Relaxed structures: Zn5S3Te2

Films of Zn5S3Te2 with (100) faces were cut to different thicknesses. Each has the bulk's composition, and bare surfaces. Indices refer to the conventional cell of the ordered crystal (C2). On the cubic axes of the simpler crystal in which S and Te aren't told apart, (100) is of the type {310}. The in-plane lattice was held at the bulk's, and all atoms relaxed.

The (100) surface of Zn5S3Te2 (C2), 4.5 Å film, relaxed in PBEsol:
10
Lattice="5.6346 0 0 0 8.8985 0 0 0 16.5624" pbc="T T F"
Te 3.932 5.564 6.204
S 0.699 2.579 7.328
Zn 2.352 6.615 7.839
Zn 4.922 7.347 7.797
S 3.344 0.012 8.281
Zn 5.245 4.461 8.281
Zn 2.352 2.307 8.723
Zn 4.922 1.575 8.765
S 0.699 6.344 9.235
Te 3.932 3.359 10.358

The (100) surface of Zn5S3Te2 (C2), 8.9 Å film, relaxed in PBEsol:
20
Lattice="5.6346 0 0 0 8.8985 0 0 0 21.0166" pbc="T T F"
Te 3.746 5.364 6.057
S 0.916 2.691 7.225
Zn 4.964 1.338 7.73
Zn 2.562 6.749 7.704
Zn 5.307 4.609 7.912
S 3.463 8.846 8.462
Zn 2.059 1.855 9.047
S 0.796 6.333 9.148
Te 3.687 3.674 9.926
Zn 4.899 7.899 10.113
Zn 2.081 5.485 10.903
Te 0.869 0.812 11.09
S 3.613 7.051 11.869
Zn 4.876 2.631 11.97
S 0.646 4.537 12.554
Zn 2.49 8.775 13.104
Zn 2.147 3.147 13.287
Zn 5.379 6.634 13.313
S 3.733 1.794 13.791
Te 0.929 8.02 14.959

The (100) surface of Zn5S3Te2 (C2), 13.4 Å film, relaxed in PBEsol:
30
Lattice="5.6346 0 0 0 8.8985 0 0 0 25.4708" pbc="T T F"
Te 3.782 5.396 6.061
S 0.937 2.707 7.213
Zn 4.994 1.334 7.698
Zn 2.555 6.714 7.731
Zn 5.291 4.591 7.937
S 3.477 8.852 8.427
Zn 2.125 1.887 9.012
S 0.814 6.283 9.193
Te 3.714 3.698 9.968
Zn 4.929 7.873 10.058
Te 0.803 0.88 10.995
Zn 2.066 5.448 10.993
S 3.61 7.064 11.804
Zn 4.996 2.794 12.024
Zn 2.557 0.024 12.735
S 0.818 4.473 12.735
Zn 4.996 6.153 13.447
S 3.61 1.883 13.667
Zn 2.066 3.499 14.478
Te 0.803 8.067 14.476
Zn 4.929 1.074 15.412
Te 3.714 5.248 15.502
S 0.814 2.663 16.277
Zn 2.125 7.06 16.459
S 3.477 0.095 17.044
Zn 5.291 4.356 17.534
Zn 2.555 2.233 17.74
Zn 4.994 7.612 17.773
S 0.937 6.239 18.258
Te 3.782 3.551 19.41

The (100) surface of Zn5S3Te2 (C2), 17.8 Å film, relaxed in PBEsol:
40
Lattice="5.6346 0 0 0 8.8985 0 0 0 29.925" pbc="T T F"
Te 3.79 5.38 6.069
S 0.949 2.711 7.212
Zn 4.999 1.342 7.69
Zn 2.564 6.71 7.729
Zn 5.303 4.589 7.947
S 3.484 8.853 8.413
Zn 2.133 1.885 9.01
S 0.825 6.286 9.194
Te 3.725 3.689 9.978
Zn 4.936 7.882 10.045
Te 0.811 0.88 10.993
Zn 2.082 5.446 10.991
S 3.626 7.072 11.793
Zn 4.995 2.778 12.04
Zn 2.546 0.01 12.742
S 0.822 4.468 12.727
Zn 5.046 6.188 13.421
S 3.62 1.851 13.69
Zn 2.086 3.465 14.447
Te 0.823 8.087 14.514
Te 3.64 5.321 15.411
Zn 4.903 1.044 15.478
S 0.803 2.659 16.235
Zn 2.229 7.22 16.504
S 3.639 0.041 17.198
Zn 5.363 4.5 17.183
Zn 2.178 1.731 17.885
S 0.809 6.336 18.132
Te 3.628 3.629 18.932
Zn 4.899 7.962 18.934
Te 0.907 0.82 19.947
Zn 2.119 5.526 19.88
S 3.642 7.122 20.731
Zn 4.95 2.624 20.915
S 0.667 4.554 21.512
Zn 2.486 8.819 21.978
Zn 2.182 3.168 22.235
Zn 5.381 6.698 22.196
S 3.766 1.799 22.713
Te 0.972 8.028 23.856
